Relaxed structures: TaWMoP3

In TaWMoP3, one Ta atom in 4 was replaced by Ti or Zr. All runs used one cell of 24 atoms, in which the atoms and the lattice relaxed.

TaWMoP3 (P3m1), relaxed in r2SCAN (VASP):
{"group": "P3m1", "cell": {"a": 3.259, "c": 9.703}, "sites": [["Mo", "1a", 0, 0, 0.996], ["P", "1b", "1/3", "2/3", 0.1608], ["P", "1b", "1/3", "2/3", 0.5065], ["P", "1b", "1/3", "2/3", 0.8333], ["Ta", "1a", 0, 0, 0.3327], ["W", "1a", 0, 0, 0.6707]]}

Ti substituting for Ta in TaWMoP3 (P3m1), 1 in 4, relaxed in r2SCAN (VASP):
{"group": "P3m1", "cell": {"a": 6.505, "c": 9.71}, "sites": [["Mo", "1a", 0, 0, 0.0035], ["Mo", "3d", 0.0004, 0.5002, 0.0036], ["P", "1c", "2/3", "1/3", 0.1669], ["P", "1c", "2/3", "1/3", 0.494], ["P", "1c", "2/3", "1/3", 0.8386], ["P", "3d", 0.1654, 0.3308, 0.4937], ["P", "3d", 0.1655, 0.3309, 0.8393], ["P", "3d", 0.167, 0.3341, 0.1666], ["Ta", "3d", 0.5001, 0.0003, 0.6672], ["Ti", "1a", 0, 0, 0.6672], ["W", "1a", 0, 0, 0.3296], ["W", "3d", 0.0008, 0.5004, 0.3296]]}

Ti substituting for Ta in TaWMoP3 (P3m1), 1 in 4, relaxed in PBE (VASP):
{"group": "P3m1", "cell": {"a": 6.515, "c": 9.761}, "sites": [["Mo", "1a", 0, 0, 0.0035], ["Mo", "3d", 0.0006, 0.5003, 0.0034], ["P", "1c", "2/3", "1/3", 0.1664], ["P", "1c", "2/3", "1/3", 0.4942], ["P", "1c", "2/3", "1/3", 0.839], ["P", "3d", 0.1651, 0.3303, 0.4943], ["P", "3d", 0.1652, 0.3303, 0.8392], ["P", "3d", 0.167, 0.3341, 0.1662], ["Ta", "3d", 0.5001, 0.0001, 0.6673], ["Ti", "1a", 0, 0, 0.6672], ["W", "1a", 0, 0, 0.3294], ["W", "3d", 0.0009, 0.5004, 0.3296]]}

Zr substituting for Ta in TaWMoP3 (P3m1), 1 in 4, relaxed in r2SCAN (VASP):
{"group": "P3m1", "cell": {"a": 6.541, "c": 9.759}, "sites": [["Mo", "1a", 0, 0, 0.004], ["Mo", "3d", 0.5005, 0.001, 0.0053], ["P", "1c", "2/3", "1/3", 0.1668], ["P", "1c", "2/3", "1/3", 0.4937], ["P", "1c", "2/3", "1/3", 0.8384], ["P", "3d", 0.1667, 0.3334, 0.1667], ["P", "3d", 0.1691, 0.3381, 0.4892], ["P", "3d", 0.1695, 0.3391, 0.844], ["Ta", "3d", 0.5003, 0.0007, 0.6672], ["W", "1a", 0, 0, 0.3291], ["W", "3d", 0.5004, 0.0009, 0.3278], ["Zr", "1a", 0, 0, 0.6673]]}

Zr substituting for Ta in TaWMoP3 (P3m1), 1 in 4, relaxed in PBE (VASP):
{"group": "P3m1", "cell": {"a": 6.551, "c": 9.81}, "sites": [["Mo", "1a", 0, 0, 0.0039], ["Mo", "3d", 0.5005, 0.001, 0.0051], ["P", "1c", "2/3", "1/3", 0.1664], ["P", "1c", "2/3", "1/3", 0.494], ["P", "1c", "2/3", "1/3", 0.8387], ["P", "3d", 0.1666, 0.3332, 0.1663], ["P", "3d", 0.1689, 0.3377, 0.4898], ["P", "3d", 0.1693, 0.3386, 0.8438], ["Ta", "3d", 0.5002, 0.0003, 0.6673], ["W", "1a", 0, 0, 0.3291], ["W", "3d", 0.5004, 0.0008, 0.3278], ["Zr", "1a", 0, 0, 0.6673]]}
